Relaxed structures: Sr3Au4Al2

One point defect at a time was put into Sr3Au4Al2: Sr interstitial; Au interstitial. The perfect cell has 27 atoms. Its lattice was held, and the atoms relaxed.

A neutral Sr interstitial in Sr3Au4Al2 (C2/m), 27-atom cell, relaxed in r2SCAN:
{"group": "C2/m", "cell": {"a": 11.669, "b": 13.79, "c": 9.043, "beta": 112.07}, "sites": [["Al", "4i", 0.1534, 0, 0.3096], ["Al", "8j", 0.1777, 0.335, 0.3854], ["Au", "4i", 0.1236, 0.5, 0.5173], ["Au", "4i", 0.2147, 0, 0.0688], ["Au", "8j", 0.0968, 0.1636, 0.4043], ["Au", "8j", 0.1776, 0.3579, 0.0945], ["Sr", "4g", 0, 0.1666, 0], ["Sr", "4i", 0.0058, 0.5, 0.8281], ["Sr", "4i", 0.129, 0, 0.6869], ["Sr", "8j", 0.1426, 0.3035, 0.7223]]}

A neutral Sr interstitial in Sr3Au4Al2 (C2/m), 27-atom cell, relaxed in PBEsol:
{"group": "C2/m", "cell": {"a": 11.401, "b": 13.71, "c": 8.907, "beta": 110.88}, "sites": [["Al", "4i", 0.1494, 0, 0.3063], ["Al", "8j", 0.1771, 0.3343, 0.3865], ["Au", "4i", 0.1254, 0.5, 0.5194], ["Au", "4i", 0.2158, 0, 0.0657], ["Au", "8j", 0.0924, 0.1635, 0.409], ["Au", "8j", 0.1764, 0.357, 0.0934], ["Sr", "4g", 0, 0.1655, 0], ["Sr", "4i", 0.0037, 0.5, 0.8259], ["Sr", "4i", 0.1323, 0, 0.6864], ["Sr", "8j", 0.145, 0.3047, 0.7261]]}

A neutral Au interstitial in Sr3Au4Al2 (C2/m), 27-atom cell, relaxed in r2SCAN:
28
Lattice="3.3811 0 -8.3873 5.8344 -6.8949 -0.0119 -5.8344 -6.8949 0.0119" pbc="T T T"
Sr 9.136 -6.895 -8.336
Sr 3.401 -9.511 -8.228
Sr 3.401 -4.279 -8.228
Au 5.479 -6.895 -7.728
Au -0.177 -9.189 -7.633
Au -0.177 -4.601 -7.633
Sr 1.219 -6.895 -6.014
Sr 0.87 -11.424 -5.785
Sr 0.87 -2.366 -5.785
Al -1.556 -9.037 -5.456
Al -1.556 -4.753 -5.456
Al 4.429 -6.895 -5.408
Au 3.433 -9.234 -4.874
Au -2.945 -6.895 -4.921
Au 3.433 -4.555 -4.874
Al -0.871 -6.895 -3.55
Au 0.145 -9.261 -3.476
Au 0.145 -4.529 -3.476
Au 6.138 -6.895 -3.428
Al -0.782 -11.544 -2.752
Al -0.782 -2.246 -2.752
Sr 2.571 -6.895 -2.623
Sr 2.584 -11.448 -2.532
Sr 2.584 -2.341 -2.532
Au -0.077 -6.895 -1.208
Au 3.516 -9.149 -0.64
Au -2.731 -6.895 -0.599
Au 3.516 -4.64 -0.64

A neutral Au interstitial in Sr3Au4Al2 (C2/m), 27-atom cell, relaxed in PBEsol:
28
Lattice="3.2312 0 -8.3001 5.7006 -6.855 0.0385 -5.7006 -6.855 -0.0385" pbc="T T T"
Sr 8.832 -6.855 -8.197
Sr 3.236 -9.472 -8.128
Sr 3.236 -4.238 -8.128
Au -0.219 -9.14 -7.596
Au 5.343 -6.855 -7.625
Au -0.219 -4.57 -7.596
Sr 1.093 -6.855 -5.971
Sr 0.792 -11.386 -5.749
Sr 0.792 -2.324 -5.749
Al -1.548 -9.015 -5.408
Al -1.548 -4.695 -5.408
Al 4.249 -6.855 -5.347
Au -2.894 -6.855 -4.892
Au 3.185 -9.18 -4.784
Au 3.185 -4.53 -4.784
Au 0.242 -9.178 -3.506
Au 0.242 -4.532 -3.506
Al -0.875 -6.855 -3.426
Au 5.958 -6.855 -3.365
Al -0.802 -11.43 -2.778
Al -0.802 -2.28 -2.778
Sr 2.534 -6.855 -2.585
Sr 2.494 -11.395 -2.493
Sr 2.494 -2.315 -2.493
Au -0.028 -6.855 -1.112
Au -2.685 -6.855 -0.666
Au 3.4 -9.109 -0.616
Au 3.4 -4.601 -0.616
